Relaxed structures: Cs5AgBr4

Films of Cs5AgBr4 with (110) faces were cut to different thicknesses. Each has the bulk's composition, and bare surfaces. Indices refer to the conventional cell of the ordered crystal (I4/mmm). The in-plane lattice was held at the bulk's, and all atoms relaxed.

Cs5AgBr4 (I4/mmm), relaxed in PBEsol (VASP):
{"group": "I4/mmm", "cell": {"a": 5.114, "c": 36.214}, "sites": [["Ag", "2b", 0, 0, 0.5], ["Br", "4e", 0, 0, 0.1005], ["Br", "4e", 0, 0, 0.2994], ["Cs", "2a", 0, 0, 0], ["Cs", "4e", 0, 0, 0.2001], ["Cs", "4e", 0, 0, 0.3983]]}

The (110) surface of Cs5AgBr4 (I4/mmm), 3.6 Å film, relaxed in r2SCAN (VASP):
10
Lattice="7.3592 0 0 -3.6796 18.4225 0 0 0 13" pbc="T T F"
Ag 0 0 6.5
Cs 3.68 0 6.5
Br 3.68 3.709 6.5
Cs 0 3.815 6.5
Br 0 7.42 6.5
Cs 3.68 7.366 6.5
Br 3.68 11.003 6.5
Cs 0 11.056 6.5
Cs 3.68 14.607 6.5
Br 0 14.713 6.5

The (110) surface of Cs5AgBr4 (I4/mmm), 3.6 Å film, relaxed in PBEsol (VASP):
10
Lattice="7.2324 0 0 -3.6162 18.1071 0 0 0 13" pbc="T T F"
Ag 0 0 6.5
Cs 3.616 0 6.5
Br 3.616 3.647 6.5
Cs 0 3.744 6.5
Cs 3.616 7.241 6.5
Br 0 7.289 6.5
Br 3.616 10.818 6.5
Cs 0 10.866 6.5
Cs 3.616 14.363 6.5
Br 0 14.46 6.5

The (110) surface of Cs5AgBr4 (I4/mmm), 7.2 Å film, relaxed in r2SCAN (VASP):
20
Lattice="7.3592 0 0 -3.6796 18.4225 0 0 0 16.6162" pbc="T T F"
Ag 0 0 6.374
Cs 3.68 0 6.437
Br 3.68 3.699 6.536
Cs 0 3.775 6.503
Br 0 7.404 6.533
Cs 3.68 7.37 6.497
Br 3.68 11.018 6.533
Cs 0 11.052 6.497
Cs 3.68 14.648 6.503
Br 0 14.723 6.536
Br 0 3.699 10.08
Cs 3.68 3.775 10.113
Cs 0 7.37 10.12
Br 3.68 7.404 10.084
Br 0 11.018 10.084
Cs 3.68 11.052 10.12
Cs 0 14.648 10.113
Br 3.68 14.723 10.08
Cs 0 0 10.179
Ag 3.68 0 10.243

The (110) surface of Cs5AgBr4 (I4/mmm), 7.2 Å film, relaxed in PBEsol (VASP):
20
Lattice="7.2324 0 0 -3.6162 18.1071 0 0 0 16.6162" pbc="T T F"
Ag 0 0 6.416
Cs 3.616 0 6.496
Cs 0 3.703 6.541
Cs 3.616 7.245 6.535
Cs 0 10.862 6.535
Cs 3.616 14.404 6.541
Br 3.616 3.637 6.559
Br 0 7.274 6.555
Br 3.616 10.833 6.555
Br 0 14.47 6.559
Cs 0 0 10.12
Br 0 3.637 10.057
Cs 3.616 3.703 10.075
Cs 0 7.245 10.081
Br 3.616 7.274 10.061
Br 0 10.833 10.061
Cs 3.616 10.862 10.081
Cs 0 14.404 10.075
Br 3.616 14.47 10.057
Ag 3.616 0 10.2

The (110) surface of Cs5AgBr4 (I4/mmm), 10.8 Å film, relaxed in r2SCAN (VASP):
30
Lattice="7.3592 0 0 -3.6796 18.4225 0 0 0 20.2324" pbc="T T F"
Ag 0 0 6.324
Cs 3.68 0 6.315
Br 3.68 3.7 6.48
Cs 0 3.783 6.494
Br 0 7.409 6.487
Cs 3.68 7.366 6.486
Br 3.68 11.013 6.487
Cs 0 11.057 6.486
Cs 3.68 14.64 6.494
Br 0 14.722 6.48
Cs 0 0 10.116
Ag 3.68 0 10.116
Br 0 3.703 10.116
Cs 3.68 3.734 10.116
Cs 0 7.381 10.116
Br 3.68 7.385 10.116
Br 0 11.038 10.116
Cs 3.68 11.042 10.116
Cs 0 14.688 10.116
Br 3.68 14.719 10.116
Cs 0 3.783 13.739
Br 0 7.409 13.745
Cs 3.68 7.366 13.746
Br 3.68 11.013 13.745
Cs 0 11.057 13.746
Cs 3.68 14.64 13.739
Br 3.68 3.7 13.753
Br 0 14.722 13.753
Ag 0 0 13.908
Cs 3.68 0 13.917

The (110) surface of Cs5AgBr4 (I4/mmm), 10.8 Å film, relaxed in PBEsol (VASP):
30
Lattice="7.2324 0 0 -3.6162 18.1071 0 0 0 20.2324" pbc="T T F"
Ag 0 0 6.395
Cs 3.616 0 6.408
Br 3.616 3.636 6.54
Br 0 7.278 6.545
Br 3.616 10.829 6.545
Br 0 14.471 6.54
Cs 0 3.71 6.561
Cs 3.616 7.24 6.554
Cs 0 10.867 6.554
Cs 3.616 14.397 6.561
Cs 0 0 10.116
Ag 3.616 0 10.116
Br 0 3.637 10.116
Cs 3.616 3.663 10.116
Cs 0 7.253 10.116
Br 3.616 7.257 10.116
Br 0 10.851 10.116
Cs 3.616 10.854 10.116
Cs 0 14.444 10.116
Br 3.616 14.47 10.116
Br 3.616 3.636 13.692
Cs 0 3.71 13.671
Cs 3.616 7.24 13.678
Br 0 7.278 13.687
Br 3.616 10.829 13.687
Cs 0 10.867 13.678
Cs 3.616 14.397 13.671
Br 0 14.471 13.692
Ag 0 0 13.838
Cs 3.616 0 13.824

The (110) surface of Cs5AgBr4 (I4/mmm), 14.5 Å film, relaxed in r2SCAN (VASP):
40
Lattice="7.3592 0 0 -3.6796 18.4225 0 0 0 23.8485" pbc="T T F"
Ag 0 0 6.19
Cs 3.68 0 6.239
Br 3.68 3.7 6.465
Cs 0 3.785 6.458
Br 0 7.409 6.472
Cs 3.68 7.367 6.457
Br 3.68 11.013 6.472
Cs 0 11.056 6.457
Cs 3.68 14.638 6.458
Br 0 14.722 6.465
Cs 0 0 10.009
Ag 3.68 0 10.037
Br 0 3.699 10.071
Cs 3.68 3.742 10.096
Cs 0 7.374 10.099
Br 3.68 7.391 10.075
Br 0 11.031 10.075
Cs 3.68 11.048 10.099
Cs 0 14.681 10.096
Br 3.68 14.723 10.071
Cs 3.68 7.374 13.749
Cs 0 11.048 13.749
Ag 0 0 13.812
Cs 3.68 0 13.839
Cs 0 3.742 13.752
Br 3.68 3.699 13.777
Br 0 7.391 13.774
Br 3.68 11.031 13.774
Br 0 14.723 13.777
Cs 3.68 14.681 13.752
Br 0 3.7 17.384
Cs 3.68 3.785 17.391
Cs 0 7.367 17.392
Br 3.68 7.409 17.376
Br 0 11.013 17.376
Cs 3.68 11.056 17.392
Cs 0 14.638 17.391
Br 3.68 14.722 17.384
Cs 0 0 17.609
Ag 3.68 0 17.658

The (110) surface of Cs5AgBr4 (I4/mmm), 14.5 Å film, relaxed in PBEsol (VASP):
40
Lattice="7.2324 0 0 -3.6162 18.1071 0 0 0 23.8485" pbc="T T F"
Ag 0 0 6.316
Cs 3.616 0 6.381
Br 3.616 3.635 6.556
Cs 0 3.712 6.554
Cs 3.616 7.24 6.555
Br 0 7.278 6.555
Br 3.616 10.829 6.555
Cs 0 10.867 6.555
Cs 3.616 14.395 6.554
Br 0 14.472 6.556
Cs 0 0 10.038
Ag 3.616 0 10.091
Br 0 3.634 10.101
Cs 3.616 3.669 10.127
Cs 0 7.247 10.126
Br 3.616 7.261 10.111
Br 0 10.846 10.111
Cs 3.616 10.86 10.126
Cs 0 14.438 10.127
Br 3.616 14.473 10.101
Br 3.616 3.634 13.748
Cs 0 3.669 13.721
Cs 3.616 7.247 13.723
Br 0 7.261 13.738
Br 3.616 10.846 13.738
Cs 0 10.86 13.723
Cs 3.616 14.438 13.721
Br 0 14.473 13.748
Ag 0 0 13.758
Cs 3.616 0 13.81
Br 0 3.635 17.292
Cs 3.616 3.712 17.295
Cs 0 7.24 17.293
Br 3.616 7.278 17.294
Br 0 10.829 17.294
Cs 3.616 10.867 17.293
Cs 0 14.395 17.295
Br 3.616 14.472 17.292
Cs 0 0 17.467
Ag 3.616 0 17.532
